Relaxed structures: BaRuO3

In BaRuO3, one Ba atom in 6 (site 2 of 2) was replaced by Ca or Lu. All runs used one cell of 30 atoms, in which the atoms and the lattice relaxed.

Ca substituting for Ba (site 2 of 2) in BaRuO3 (P63/mmc), 1 in 6, relaxed in r2SCAN (VASP):
30
Lattice="5.6808 0 0 -2.8404 4.9197 0 0 0 13.9921" pbc="T T T"
Ru 2.84 4.918 0.03
Ca -0.001 3.278 0.998
O 4.083 0.494 1.129
O 1.227 1.133 1.129
O 3.209 3.287 1.129
Ru 2.84 1.638 2.229
Ba 2.84 4.918 3.438
O 2.726 0.096 3.488
O 4.232 2.31 3.488
O 1.561 2.508 3.488
Ru 2.84 1.638 4.734
Ba -0.001 3.278 5.715
O 4.241 0.762 5.862
O 1.381 0.862 5.862
O 2.897 3.289 5.862
Ru 2.84 4.918 6.986
O -0.048 1.619 8.128
O -1.414 4.148 8.128
O 1.459 4.067 8.128
Ba 2.84 1.638 8.229
Ru -0.001 3.278 9.239
O 1.304 2.456 10.506
O -1.365 2.558 10.506
O 0.058 4.819 10.506
Ba 2.84 4.918 10.501
Ru -0.001 3.278 11.775
Ba 2.84 1.638 12.767
O -0.146 1.655 12.921
O 1.477 3.963 12.921
O -1.333 4.215 12.921

Ca substituting for Ba (site 2 of 2) in BaRuO3 (P63/mmc), 1 in 6, relaxed in PBEsol (VASP):
30
Lattice="5.6292 0 0 -2.8146 4.875 0 0 0 13.9346" pbc="T T T"
Ru 2.814 4.873 0.029
Ca -0.001 3.248 0.958
O 4.028 0.457 1.121
O 1.197 1.155 1.121
O 3.217 3.257 1.121
Ru 2.814 1.623 2.213
Ba 2.814 4.873 3.415
O 2.7 0.095 3.486
O 4.194 2.289 3.486
O 1.548 2.486 3.486
Ru 2.814 1.623 4.73
Ba -0.001 3.248 5.69
O 4.203 0.753 5.845
O 1.366 0.855 5.845
O 2.872 3.261 5.845
Ru 2.814 4.873 6.961
O -0.051 1.602 8.098
O 1.45 4.028 8.098
O -1.401 4.114 8.098
Ba 2.814 1.623 8.195
Ru -0.001 3.248 9.196
O 1.294 2.428 10.46
O -1.359 2.537 10.46
O 0.062 4.78 10.46
Ba 2.814 4.873 10.459
Ru -0.001 3.248 11.728
Ba 2.814 1.623 12.718
O -0.163 1.638 12.862
O 1.475 3.912 12.862
O -1.314 4.194 12.862

Lu substituting for Ba (site 2 of 2) in BaRuO3 (P63/mmc), 1 in 6, relaxed in r2SCAN (VASP) (doubtful: the result may have an error that comes from the set-up or the analysis):
30
Lattice="5.7433 0.0339 0.0422 -2.8424 4.8886 -0.0733 0.1056 -0.1514 13.9524" pbc="T T T"
Ru 0.02 0.11 0.054
O 4.009 0.809 0.916
Lu 0.404 3.608 1.014
O 1.102 1.442 1.151
O 2.751 3.556 1.296
Ru 2.823 1.788 2.23
O 2.857 0.027 3.16
Ba 0.088 0.062 3.506
O 4.266 2.363 3.482
O 1.621 2.516 3.635
Ru 2.948 1.525 4.706
Ba 0.058 3.15 5.716
O 1.494 0.624 5.818
O 4.374 0.579 5.771
O 3.028 3.039 5.975
Ru 2.932 4.788 6.937
O -0.031 1.553 8.004
O -1.419 4.044 8.129
O 1.471 4.024 8.089
Ba 2.897 1.521 8.21
Ru 0.015 3.15 9.204
O 1.375 2.311 10.369
Ba 2.897 4.749 10.384
O -1.322 2.372 10.471
O 0.061 4.634 10.559
Ru 0.113 3.036 11.748
O 0.121 1.346 12.706
Ba 2.993 1.5 12.671
O 1.631 3.713 12.935
O -0.986 3.89 13.324

Lu substituting for Ba (site 2 of 2) in BaRuO3 (P63/mmc), 1 in 6, relaxed in PBEsol (VASP) (doubtful: the result may have an error that comes from the set-up or the analysis):
30
Lattice="5.6751 0.0298 0.0448 -2.8118 4.8522 -0.0963 0.1115 -0.2126 13.8948" pbc="T T T"
Ru 0.018 0.113 0.051
O 3.96 0.823 0.889
Lu 0.394 3.589 1.011
O 1.072 1.432 1.143
O 2.692 3.529 1.286
Ru 2.788 1.766 2.205
O 2.836 0 3.123
Ba 0.097 0.045 3.486
O 4.215 2.325 3.476
O 1.607 2.478 3.63
Ru 2.917 1.468 4.689
O 4.328 0.5 5.728
Ba 0.059 3.081 5.692
O 1.483 0.552 5.78
O 3.004 2.941 5.983
Ru 2.897 4.707 6.883
O -0.031 1.521 7.94
O 1.446 3.978 8.04
O -1.406 3.998 8.087
Ba 2.863 1.471 8.176
Ru 0.014 3.095 9.144
O 1.362 2.254 10.306
Ba 2.863 4.677 10.315
O -1.302 2.316 10.417
O 0.057 4.562 10.501
Ru 0.119 2.974 11.696
O 0.14 1.269 12.619
Ba 2.966 1.435 12.607
O 1.631 3.625 12.863
O -0.97 3.803 13.257
